Relaxed structures: K3Li2Nb5O15

Biaxial strain was applied to K3Li2Nb5O15 in the (110) plane. Positive strain is tensile. Indices refer to the conventional cell of the ordered crystal (P4/mbm). The atoms and the rest of the lattice relaxed, so that the only stress is the imposed one.

K3Li2Nb5O15 (P4/mbm), unstable to distortion according to a learned potential, relaxed in HSE06:
{"group": "P4/mbm", "cell": {"a": 12.618, "c": 3.963}, "sites": [["K", "2b", 0, 0, 0.5], ["K", "4h", 0.1713, 0.6713, 0.5], ["Li", "4h", 0.1251, 0.3749, 0.5], ["Nb", "2d", 0, 0.5, 0], ["Nb", "8i", 0.0763, 0.2071, 0], ["O", "2c", 0, 0.5, 0.5], ["O", "4g", 0.2104, 0.2896, 0], ["O", "8i", 0.0033, 0.3456, 0], ["O", "8i", 0.0681, 0.8586, 0], ["O", "8j", 0.0802, 0.2154, 0.5]]}

K3Li2Nb5O15 (P4/mbm), unstable to distortion according to a learned potential, relaxed in PBEsol:
{"group": "P4/mbm", "cell": {"a": 12.645, "c": 3.97}, "sites": [["K", "2b", 0, 0, 0.5], ["K", "4h", 0.1711, 0.6711, 0.5], ["Li", "4h", 0.1247, 0.3753, 0.5], ["Nb", "2d", 0, 0.5, 0], ["Nb", "8i", 0.0768, 0.2067, 0], ["O", "2c", 0, 0.5, 0.5], ["O", "4g", 0.2111, 0.2889, 0], ["O", "8i", 0.0034, 0.3454, 0], ["O", "8i", 0.0674, 0.8587, 0], ["O", "8j", 0.0809, 0.2149, 0.5]]}

K3Li2Nb5O15 (P4/mbm), unstable to distortion according to a learned potential, relaxed in r2SCAN:
{"group": "P4/mbm", "cell": {"a": 12.663, "c": 3.979}, "sites": [["K", "2b", 0, 0, 0.5], ["K", "4h", 0.1712, 0.6712, 0.5], ["Li", "4h", 0.1248, 0.3752, 0.5], ["Nb", "2d", 0, 0.5, 0], ["Nb", "8i", 0.0766, 0.2069, 0], ["O", "2c", 0, 0.5, 0.5], ["O", "4g", 0.2111, 0.2889, 0], ["O", "8i", 0.0031, 0.3454, 0], ["O", "8i", 0.0677, 0.8588, 0], ["O", "8j", 0.0807, 0.2154, 0.5]]}

K3Li2Nb5O15 (P4/mbm), -1.5% biaxial strain in the (110) plane, relaxed in HSE06:
{"group": "Cmmm", "cell": {"a": 17.576, "b": 17.998, "c": 3.903}, "sites": [["K", "4f", 0.25, 0.25, 0.5], ["K", "4h", 0.1712, 0, 0.5], ["K", "4j", 0, 0.3289, 0.5], ["Li", "4h", 0.1286, 0.5, 0.5], ["Li", "4j", 0, 0.1219, 0.5], ["Nb", "2a", 0, 0, 0], ["Nb", "2b", 0, 0.5, 0], ["Nb", "8p", 0.1083, 0.1852, 0], ["Nb", "8p", 0.1843, 0.3917, 0], ["O", "2c", 0, 0.5, 0.5], ["O", "2d", 0, 0, 0.5], ["O", "4g", 0.2106, 0.5, 0], ["O", "4i", 0, 0.2118, 0], ["O", "8p", 0.0757, 0.0793, 0], ["O", "8p", 0.0782, 0.424, 0], ["O", "8p", 0.1447, 0.2871, 0], ["O", "8p", 0.2135, 0.1463, 0], ["O", "8q", 0.1018, 0.1823, 0.5], ["O", "8q", 0.183, 0.3987, 0.5]]}

K3Li2Nb5O15 (P4/mbm), -1.5% biaxial strain in the (110) plane, relaxed in PBEsol:
{"group": "Cmmm", "cell": {"a": 17.614, "b": 18.032, "c": 3.91}, "sites": [["K", "4f", 0.25, 0.25, 0.5], ["K", "4h", 0.171, 0, 0.5], ["K", "4j", 0, 0.3291, 0.5], ["Li", "4h", 0.1277, 0.5, 0.5], ["Li", "4j", 0, 0.1217, 0.5], ["Nb", "2a", 0, 0, 0], ["Nb", "2b", 0, 0.5, 0], ["Nb", "8p", 0.1082, 0.1858, 0], ["Nb", "8p", 0.1848, 0.3918, 0], ["O", "2c", 0, 0.5, 0.5], ["O", "2d", 0, 0, 0.5], ["O", "4g", 0.2115, 0.5, 0], ["O", "4i", 0, 0.2129, 0], ["O", "8p", 0.0758, 0.0795, 0], ["O", "8p", 0.0783, 0.4239, 0], ["O", "8p", 0.1451, 0.2875, 0], ["O", "8p", 0.2132, 0.1468, 0], ["O", "8q", 0.1016, 0.1827, 0.5], ["O", "8q", 0.1835, 0.399, 0.5]]}

K3Li2Nb5O15 (P4/mbm), -1.5% biaxial strain in the (110) plane, relaxed in r2SCAN:
{"group": "Cmmm", "cell": {"a": 17.64, "b": 18.063, "c": 3.919}, "sites": [["K", "4f", 0.25, 0.25, 0.5], ["K", "4h", 0.1711, 0, 0.5], ["K", "4j", 0, 0.329, 0.5], ["Li", "4h", 0.1281, 0.5, 0.5], ["Li", "4j", 0, 0.1216, 0.5], ["Nb", "2a", 0, 0, 0], ["Nb", "2b", 0, 0.5, 0], ["Nb", "8p", 0.1082, 0.1855, 0], ["Nb", "8p", 0.1846, 0.3918, 0], ["O", "2c", 0, 0.5, 0.5], ["O", "2d", 0, 0, 0.5], ["O", "4g", 0.2114, 0.5, 0], ["O", "4i", 0, 0.2127, 0], ["O", "8p", 0.0759, 0.0793, 0], ["O", "8p", 0.0781, 0.4238, 0], ["O", "8p", 0.1449, 0.2873, 0], ["O", "8p", 0.2134, 0.1467, 0], ["O", "8q", 0.1015, 0.1824, 0.5], ["O", "8q", 0.1831, 0.399, 0.5]]}

K3Li2Nb5O15 (P4/mbm), +1.5% biaxial strain in the (110) plane, relaxed in HSE06:
{"group": "Cmmm", "cell": {"a": 17.703, "b": 18.112, "c": 4.022}, "sites": [["K", "4f", 0.25, 0.25, 0.5], ["K", "4h", 0.1712, 0.5, 0.5], ["K", "4j", 0, 0.1714, 0.5], ["Li", "4h", 0.1279, 0, 0.5], ["Li", "4j", 0, 0.3777, 0.5], ["Nb", "2a", 0, 0, 0], ["Nb", "2b", 0, 0.5, 0], ["Nb", "8p", 0.1083, 0.3152, 0], ["Nb", "8p", 0.184, 0.1082, 0], ["O", "2c", 0, 0.5, 0.5], ["O", "2d", 0, 0, 0.5], ["O", "4g", 0.2095, 0, 0], ["O", "4i", 0, 0.2901, 0], ["O", "8p", 0.0752, 0.4207, 0], ["O", "8p", 0.0784, 0.0753, 0], ["O", "8p", 0.1444, 0.2135, 0], ["O", "8p", 0.214, 0.3544, 0], ["O", "8q", 0.1028, 0.3179, 0.5], ["O", "8q", 0.1823, 0.1023, 0.5]]}

K3Li2Nb5O15 (P4/mbm), +1.5% biaxial strain in the (110) plane, relaxed in PBEsol:
{"group": "Cmmm", "cell": {"a": 17.745, "b": 18.15, "c": 4.029}, "sites": [["K", "4f", 0.25, 0.25, 0.5], ["K", "4h", 0.1712, 0.5, 0.5], ["K", "4j", 0, 0.1712, 0.5], ["Li", "4h", 0.1274, 0, 0.5], ["Li", "4j", 0, 0.3776, 0.5], ["Nb", "2a", 0, 0, 0], ["Nb", "2b", 0, 0.5, 0], ["Nb", "8p", 0.1084, 0.3148, 0], ["Nb", "8p", 0.1843, 0.1082, 0], ["O", "2c", 0, 0.5, 0.5], ["O", "2d", 0, 0, 0.5], ["O", "4g", 0.21, 0, 0], ["O", "4i", 0, 0.2895, 0], ["O", "8p", 0.0752, 0.4204, 0], ["O", "8p", 0.0785, 0.0754, 0], ["O", "8p", 0.1448, 0.213, 0], ["O", "8p", 0.2135, 0.354, 0], ["O", "8q", 0.1029, 0.3172, 0.5], ["O", "8q", 0.1828, 0.1023, 0.5]]}

K3Li2Nb5O15 (P4/mbm), +1.5% biaxial strain in the (110) plane, relaxed in r2SCAN:
{"group": "Cmmm", "cell": {"a": 17.769, "b": 18.178, "c": 4.039}, "sites": [["K", "4f", 0.25, 0.25, 0.5], ["K", "4h", 0.1712, 0.5, 0.5], ["K", "4j", 0, 0.1713, 0.5], ["Li", "4h", 0.1277, 0, 0.5], ["Li", "4j", 0, 0.3777, 0.5], ["Nb", "2a", 0, 0, 0], ["Nb", "2b", 0, 0.5, 0], ["Nb", "8p", 0.1083, 0.315, 0], ["Nb", "8p", 0.1842, 0.1082, 0], ["O", "2c", 0, 0.5, 0.5], ["O", "2d", 0, 0, 0.5], ["O", "4g", 0.2101, 0, 0], ["O", "4i", 0, 0.2894, 0], ["O", "8p", 0.0754, 0.4207, 0], ["O", "8p", 0.0784, 0.0755, 0], ["O", "8p", 0.1447, 0.2132, 0], ["O", "8p", 0.2137, 0.354, 0], ["O", "8q", 0.1026, 0.3176, 0.5], ["O", "8q", 0.1825, 0.1021, 0.5]]}

K3Li2Nb5O15 (P4/mbm), +3% biaxial strain in the (110) plane, relaxed in HSE06:
{"group": "Cmmm", "cell": {"a": 17.574, "b": 18.379, "c": 4.082}, "sites": [["K", "4f", 0.25, 0.25, 0.5], ["K", "4h", 0.1709, 0.5, 0.5], ["K", "4j", 0, 0.1716, 0.5], ["Li", "4h", 0.1301, 0, 0.5], ["Li", "4j", 0, 0.38, 0.5], ["Nb", "2a", 0, 0, 0], ["Nb", "2b", 0, 0.5, 0], ["Nb", "8p", 0.1084, 0.315, 0], ["Nb", "8p", 0.1835, 0.1079, 0], ["O", "2c", 0, 0.5, 0.5], ["O", "2d", 0, 0, 0.5], ["O", "4g", 0.209, 0, 0], ["O", "4i", 0, 0.2908, 0], ["O", "8p", 0.0751, 0.4204, 0], ["O", "8p", 0.078, 0.0751, 0], ["O", "8p", 0.1437, 0.2138, 0], ["O", "8p", 0.2146, 0.3542, 0], ["O", "8q", 0.1033, 0.3181, 0.5], ["O", "8q", 0.1819, 0.1021, 0.5]]}

K3Li2Nb5O15 (P4/mbm), +3% biaxial strain in the (110) plane, relaxed in PBEsol:
{"group": "Cmmm", "cell": {"a": 17.619, "b": 18.418, "c": 4.089}, "sites": [["K", "4f", 0.25, 0.25, 0.5], ["K", "4h", 0.1712, 0.5, 0.5], ["K", "4j", 0, 0.1715, 0.5], ["Li", "4h", 0.1296, 0, 0.5], ["Li", "4j", 0, 0.3794, 0.5], ["Nb", "2a", 0, 0, 0], ["Nb", "2b", 0, 0.5, 0], ["Nb", "8p", 0.1086, 0.3147, 0], ["Nb", "8p", 0.1838, 0.108, 0], ["O", "2c", 0, 0.5, 0.5], ["O", "2d", 0, 0, 0.5], ["O", "4g", 0.2094, 0, 0], ["O", "4i", 0, 0.2903, 0], ["O", "8p", 0.075, 0.42, 0], ["O", "8p", 0.0781, 0.0751, 0], ["O", "8p", 0.1442, 0.2131, 0], ["O", "8p", 0.2141, 0.3537, 0], ["O", "8q", 0.1035, 0.3173, 0.5], ["O", "8q", 0.1824, 0.1023, 0.5]]}

K3Li2Nb5O15 (P4/mbm), +3% biaxial strain in the (110) plane, relaxed in r2SCAN:
{"group": "Cmmm", "cell": {"a": 17.641, "b": 18.446, "c": 4.098}, "sites": [["K", "4f", 0.25, 0.25, 0.5], ["K", "4h", 0.1711, 0.5, 0.5], ["K", "4j", 0, 0.1715, 0.5], ["Li", "4h", 0.1301, 0, 0.5], ["Li", "4j", 0, 0.3797, 0.5], ["Nb", "2a", 0, 0, 0], ["Nb", "2b", 0, 0.5, 0], ["Nb", "8p", 0.1085, 0.3149, 0], ["Nb", "8p", 0.1836, 0.108, 0], ["O", "2c", 0, 0.5, 0.5], ["O", "2d", 0, 0, 0.5], ["O", "4g", 0.2094, 0, 0], ["O", "4i", 0, 0.2902, 0], ["O", "8p", 0.0753, 0.4203, 0], ["O", "8p", 0.0779, 0.0753, 0], ["O", "8p", 0.144, 0.2133, 0], ["O", "8p", 0.2143, 0.3537, 0], ["O", "8q", 0.1032, 0.3178, 0.5], ["O", "8q", 0.1822, 0.1021, 0.5]]}

K3Li2Nb5O15 (P4/mbm), +3% biaxial strain in the (110) plane, other dimensions held, relaxed in HSE06:
{"group": "Cmmm", "cell": {"a": 17.844, "b": 18.379, "c": 4.082}, "sites": [["K", "4f", 0.25, 0.25, 0.5], ["K", "4h", 0.1708, 0.5, 0.5], ["K", "4j", 0, 0.1714, 0.5], ["Li", "4h", 0.1285, 0, 0.5], ["Li", "4j", 0, 0.3786, 0.5], ["Nb", "2a", 0, 0, 0], ["Nb", "2b", 0, 0.5, 0], ["Nb", "8p", 0.1083, 0.3156, 0], ["Nb", "8p", 0.1836, 0.1079, 0], ["O", "2c", 0, 0.5, 0.5], ["O", "2d", 0, 0, 0.5], ["O", "4g", 0.2081, 0, 0], ["O", "4i", 0, 0.2922, 0], ["O", "8p", 0.0745, 0.4206, 0], ["O", "8p", 0.0786, 0.0744, 0], ["O", "8p", 0.1437, 0.2145, 0], ["O", "8p", 0.2149, 0.355, 0], ["O", "8q", 0.1034, 0.3185, 0.5], ["O", "8q", 0.1815, 0.1026, 0.5]]}

K3Li2Nb5O15 (P4/mbm), +3% biaxial strain in the (110) plane, other dimensions held, relaxed in PBEsol:
{"group": "Cmmm", "cell": {"a": 17.882, "b": 18.418, "c": 4.089}, "sites": [["K", "4f", 0.25, 0.25, 0.5], ["K", "4h", 0.1712, 0.5, 0.5], ["K", "4j", 0, 0.1714, 0.5], ["Li", "4h", 0.1286, 0, 0.5], ["Li", "4j", 0, 0.3779, 0.5], ["Nb", "2a", 0, 0, 0], ["Nb", "2b", 0, 0.5, 0], ["Nb", "8p", 0.1086, 0.3154, 0], ["Nb", "8p", 0.1837, 0.1083, 0], ["O", "2c", 0, 0.5, 0.5], ["O", "2d", 0, 0, 0.5], ["O", "4g", 0.2083, 0, 0], ["O", "4i", 0, 0.2919, 0], ["O", "8p", 0.0745, 0.4202, 0], ["O", "8p", 0.0787, 0.0745, 0], ["O", "8p", 0.1442, 0.2135, 0], ["O", "8p", 0.2141, 0.3544, 0], ["O", "8q", 0.1036, 0.3176, 0.5], ["O", "8q", 0.1822, 0.1029, 0.5]]}

K3Li2Nb5O15 (P4/mbm), +3% biaxial strain in the (110) plane, other dimensions held, relaxed in r2SCAN:
{"group": "Cmmm", "cell": {"a": 17.909, "b": 18.446, "c": 4.098}, "sites": [["K", "4f", 0.25, 0.25, 0.5], ["K", "4h", 0.1711, 0.5, 0.5], ["K", "4j", 0, 0.1714, 0.5], ["Li", "4h", 0.1288, 0, 0.5], ["Li", "4j", 0, 0.3781, 0.5], ["Nb", "2a", 0, 0, 0], ["Nb", "2b", 0, 0.5, 0], ["Nb", "8p", 0.1085, 0.3155, 0], ["Nb", "8p", 0.1836, 0.1082, 0], ["O", "2c", 0, 0.5, 0.5], ["O", "2d", 0, 0, 0.5], ["O", "4g", 0.2084, 0, 0], ["O", "4i", 0, 0.2917, 0], ["O", "8p", 0.0748, 0.4205, 0], ["O", "8p", 0.0785, 0.0747, 0], ["O", "8p", 0.1441, 0.2139, 0], ["O", "8p", 0.2144, 0.3545, 0], ["O", "8q", 0.1034, 0.3181, 0.5], ["O", "8q", 0.1819, 0.1026, 0.5]]}
